Hexagonal Ta4CdC2As from first principles

Ta4CdC2As was built from Hf4SnC2As (P-6m2) by replacing Sn by Cd, then replacing Hf by Ta.

Method
Structure relaxed by r2SCAN in the program VASP. Also run on that structure: RPA@r2SCAN (VASP). Relaxed separately: PBEsol (VASP) and the machine-learned potential SevenNet-0.

Computing times, on virtual CPUs of a shared Intel Xeon server
Method | k-points | One run
r2SCAN (VASP) | 13×13×3 | not given
r2SCAN (GPAW) | 13×13×3 | 1.8 min on 6 CPUs
PBEsol (VASP) | 13×13×3 | not given
r2SCAN+rVV10 (VASP) | 13×13×3 | not given
RPA@r2SCAN (VASP) | n/a | not given
SevenNet-0 | n/a | under 1 s on 1 CPU
One run is the wall time to compute the 8-atom cell from scratch, at fixed geometry with those k-points, plus any analysis of its bands, orbitals and charges, which differs between methods. The RPA's time for a cell covers about twenty starts of its program, on the primitive cell and several k-meshes, which count as one run.

The formation energy's elemental references include diamond-cubic C. The RPA's numerical error is about 5 meV per atom in a crystal with a clear gap and 15 in one without, or at times three times that, so it doesn't resolve smaller differences. The density of states is a broadened average over interpolated bands, and can be 20% or more from the value at the Fermi level itself.

Structure
Hexagonal, P-6m2 (No. 187), with a = 3.251 Å, c = 13.081 Å
C 2h (1/3, 2/3, 0.2678)
As 1b (0, 0, 1/2)
Cd 1e (2/3, 1/3, 0)
Ta 2i (2/3, 1/3, 0.3594), 2g (0, 0, 0.1844)

Properties
Property | Method and value
Formation energy (eV/atom) | r2SCAN gives −0.524, PBEsol gives −0.509, RPA@r2SCAN gives −0.530, SevenNet-0 gives −0.512
Volume per atom (Å³) | r2SCAN gives 14.97, PBEsol gives 14.65, SevenNet-0 gives 15.29
Bulk modulus (GPa) | SevenNet-0 gives 176
Density of states at E_F (states/eV per atom) | r2SCAN gives 0.32, PBEsol gives 0.34

It has no band gap in r2SCAN, and the states at the Fermi level are mainly Ta d.

Stability
At 0 K, SevenNet-0 finds no imaginary vibration in a supercell of 32 atoms.